Relaxed structures: Hf4SbAsP2

Films of Hf4SbAsP2 with (11-20) faces were cut to different thicknesses. Each has the bulk's composition, and bare surfaces. The in-plane lattice was held at the bulk's, and all atoms relaxed.

Hf4SbAsP2 (P-6m2), relaxed in PBEsol:
{"group": "P-6m2", "cell": {"a": 3.715, "c": 12.797}, "sites": [["As", "1b", 0, 0, 0.5], ["Hf", "2g", 0, 0, 0.1525], ["Hf", "2i", "2/3", "1/3", 0.3661], ["P", "2h", "1/3", "2/3", 0.2583], ["Sb", "1e", "2/3", "1/3", 0]]}

The (11-20) surface of Hf4SbAsP2 (P-6m2), 3.7 Å film, relaxed in r2SCAN:
16
Lattice="12.8374 0 0 0 6.5055 0 0 0 14.8574" pbc="T T F"
Sb 0 2.172 5.721
As 6.419 2.168 6.126
P 3.212 5.42 6.358
P 9.625 5.42 6.358
Hf 1.617 0.543 7.427
Hf 4.806 0.541 7.429
Hf 8.032 0.541 7.429
Hf 11.22 0.543 7.427
Hf 1.617 3.795 7.431
Hf 4.806 3.794 7.428
Hf 8.032 3.794 7.428
Hf 11.22 3.795 7.431
P 3.212 2.168 8.5
P 9.625 2.168 8.5
As 6.419 5.42 8.731
Sb 0 5.424 9.137

The (11-20) surface of Hf4SbAsP2 (P-6m2), 3.7 Å film, relaxed in PBEsol:
16
Lattice="12.7966 0 0 0 6.434 0 0 0 14.8574" pbc="T T F"
Sb 0 2.159 5.706
As 6.398 2.133 6.121
P 3.195 5.361 6.36
P 9.602 5.361 6.36
Hf 1.598 0.541 7.42
Hf 4.792 0.53 7.435
Hf 8.004 0.53 7.435
Hf 11.199 0.541 7.42
Hf 4.792 3.748 7.422
Hf 8.004 3.748 7.422
Hf 1.598 3.758 7.437
Hf 11.199 3.758 7.437
P 3.195 2.144 8.498
P 9.602 2.144 8.498
As 6.398 5.35 8.737
Sb 0 5.376 9.151

The (11-20) surface of Hf4SbAsP2 (P-6m2), 5.6 Å film, relaxed in r2SCAN:
24
Lattice="12.8374 0 0 0 6.5055 0 0 0 16.7147" pbc="T T F"
Sb 0 3.028 6.081
As 6.419 1.367 6.335
P 3.298 5.412 6.413
P 9.539 5.412 6.413
Hf 1.924 0.985 6.7
Hf 10.913 0.985 6.7
Hf 4.677 3.323 6.769
Hf 8.16 3.323 6.769
Hf 4.748 0.181 8.357
Hf 8.089 0.181 8.357
P 3.254 2.159 8.357
P 9.584 2.159 8.357
Hf 1.836 4.176 8.357
Hf 11.002 4.176 8.357
As 6.419 4.507 8.357
Sb 0 6.353 8.357
Hf 4.677 3.323 9.946
Hf 8.16 3.323 9.946
Hf 1.924 0.985 10.015
Hf 10.913 0.985 10.015
P 3.298 5.412 10.302
P 9.539 5.412 10.302
As 6.419 1.367 10.38
Sb 0 3.028 10.634

The (11-20) surface of Hf4SbAsP2 (P-6m2), 5.6 Å film, relaxed in PBEsol:
24
Lattice="12.7966 0 0 0 6.434 0 0 0 16.7147" pbc="T T F"
Sb 0 3.034 6.155
As 6.398 1.315 6.373
P 3.291 5.351 6.409
P 9.506 5.351 6.409
Hf 1.925 0.989 6.694
Hf 10.872 0.989 6.694
Hf 4.661 3.27 6.763
Hf 8.135 3.27 6.763
Hf 4.728 0.15 8.357
Hf 8.069 0.15 8.357
P 3.246 2.134 8.357
P 9.551 2.134 8.357
Hf 1.842 4.16 8.357
Hf 10.954 4.16 8.357
As 6.398 4.426 8.357
Sb 0 6.321 8.357
Hf 1.925 0.989 10.02
Hf 10.872 0.989 10.02
Hf 4.661 3.27 9.952
Hf 8.135 3.27 9.952
As 6.398 1.315 10.341
P 3.291 5.351 10.306
P 9.506 5.351 10.306
Sb 0 3.034 10.56

The (11-20) surface of Hf4SbAsP2 (P-6m2), 7.4 Å film, relaxed in r2SCAN:
32
Lattice="12.8374 0 0 0 6.5055 0 0 0 18.5721" pbc="T T F"
Sb 0 2.992 6.107
P 3.319 5.415 6.318
P 9.519 5.415 6.318
As 6.419 1.379 6.404
Hf 1.956 1.003 6.77
Hf 10.881 1.003 6.77
Hf 4.678 3.313 6.862
Hf 8.159 3.313 6.862
Hf 4.719 0.07 8.249
Hf 8.119 0.07 8.249
Hf 1.878 4.271 8.204
Hf 10.96 4.271 8.204
As 6.419 4.44 8.422
Sb 0 6.436 8.407
P 3.262 2.157 8.523
P 9.575 2.157 8.523
P 3.262 5.41 10.049
P 9.575 5.41 10.049
As 6.419 1.187 10.15
Sb 0 3.184 10.165
Hf 4.719 3.323 10.323
Hf 8.119 3.323 10.323
Hf 1.878 1.018 10.368
Hf 10.96 1.018 10.368
Hf 4.678 0.06 11.71
Hf 8.159 0.06 11.71
Hf 1.956 4.256 11.802
Hf 10.881 4.256 11.802
As 6.419 4.631 12.168
P 3.319 2.162 12.254
P 9.519 2.162 12.254
Sb 0 6.245 12.465

The (11-20) surface of Hf4SbAsP2 (P-6m2), 7.4 Å film, relaxed in PBEsol:
32
Lattice="12.7966 0 0 0 6.434 0 0 0 18.5721" pbc="T T F"
Sb 0 2.988 6.193
P 3.31 5.355 6.321
P 9.487 5.355 6.321
As 6.398 1.341 6.459
Hf 1.959 1 6.786
Hf 10.837 1 6.786
Hf 4.656 3.266 6.873
Hf 8.141 3.266 6.873
Hf 1.878 4.234 8.209
Hf 10.918 4.234 8.209
Hf 4.701 0.059 8.253
Hf 8.096 0.059 8.253
As 6.398 4.377 8.437
Sb 0 6.381 8.425
P 3.254 2.134 8.538
P 9.542 2.134 8.538
P 3.254 5.351 10.034
P 9.542 5.351 10.034
As 6.398 1.16 10.135
Sb 0 3.164 10.147
Hf 4.701 3.276 10.319
Hf 8.096 3.276 10.319
Hf 1.878 1.017 10.363
Hf 10.918 1.017 10.363
Hf 4.656 0.049 11.699
Hf 8.141 0.049 11.699
Hf 1.959 4.217 11.786
Hf 10.837 4.217 11.786
As 6.398 4.558 12.113
P 3.31 2.138 12.251
P 9.487 2.138 12.251
Sb 0 6.205 12.379

The (11-20) surface of Hf4SbAsP2 (P-6m2), 9.3 Å film, relaxed in r2SCAN:
40
Lattice="12.8374 0 0 0 6.5055 0 0 0 20.4294" pbc="T T F"
Sb 0 3.033 6.044
P 3.327 5.423 6.342
P 9.511 5.423 6.342
As 6.419 1.347 6.361
Hf 1.931 1.002 6.696
Hf 10.906 1.002 6.696
Hf 4.703 3.335 6.798
Hf 8.135 3.335 6.798
Hf 4.733 0.134 8.221
Hf 8.104 0.134 8.221
Hf 1.877 4.211 8.169
Hf 10.961 4.211 8.169
P 3.275 2.159 8.391
P 9.563 2.159 8.391
As 6.419 4.443 8.415
Sb 0 6.408 8.357
Hf 1.944 1.091 10.215
As 6.419 1.107 10.215
Hf 10.893 1.091 10.215
Sb 0 3.247 10.215
Hf 4.665 3.208 10.215
Hf 8.172 3.208 10.215
P 3.272 5.398 10.215
P 9.565 5.398 10.215
P 3.275 2.159 12.038
P 9.563 2.159 12.038
As 6.419 4.443 12.015
Sb 0 6.408 12.072
Hf 4.733 0.134 12.208
Hf 8.104 0.134 12.208
Hf 1.877 4.211 12.26
Hf 10.961 4.211 12.26
Hf 4.703 3.335 13.632
Hf 8.135 3.335 13.632
Hf 1.931 1.002 13.733
Hf 10.906 1.002 13.733
As 6.419 1.347 14.068
P 3.327 5.423 14.087
P 9.511 5.423 14.087
Sb 0 3.033 14.385

The (11-20) surface of Hf4SbAsP2 (P-6m2), 9.3 Å film, relaxed in PBEsol:
40
Lattice="12.7966 0 0 0 6.434 0 0 0 20.4294" pbc="T T F"
Sb 0 3.03 6.162
As 6.398 1.295 6.43
P 3.318 5.361 6.36
P 9.479 5.361 6.36
Hf 1.927 0.995 6.718
Hf 10.87 0.995 6.718
Hf 4.699 3.287 6.81
Hf 8.098 3.287 6.81
Hf 1.894 4.209 8.233
Hf 10.902 4.209 8.233
Hf 4.71 0.095 8.268
Hf 8.087 0.095 8.268
P 3.269 2.138 8.403
P 9.527 2.138 8.403
As 6.398 4.377 8.443
Sb 0 6.359 8.389
Hf 1.946 1.071 10.215
As 6.398 1.083 10.215
Hf 10.851 1.071 10.215
Sb 0 3.223 10.215
Hf 4.653 3.181 10.215
Hf 8.143 3.181 10.215
P 3.279 5.344 10.215
P 9.517 5.344 10.215
P 3.269 2.138 12.026
P 9.527 2.138 12.026
As 6.398 4.377 11.986
Sb 0 6.359 12.041
Hf 4.71 0.095 12.161
Hf 8.087 0.095 12.161
Hf 1.894 4.209 12.197
Hf 10.902 4.209 12.197
Hf 4.699 3.287 13.62
Hf 8.098 3.287 13.62
Hf 1.927 0.995 13.711
Hf 10.87 0.995 13.711
As 6.398 1.295 14
P 3.318 5.361 14.069
P 9.479 5.361 14.069
Sb 0 3.03 14.268
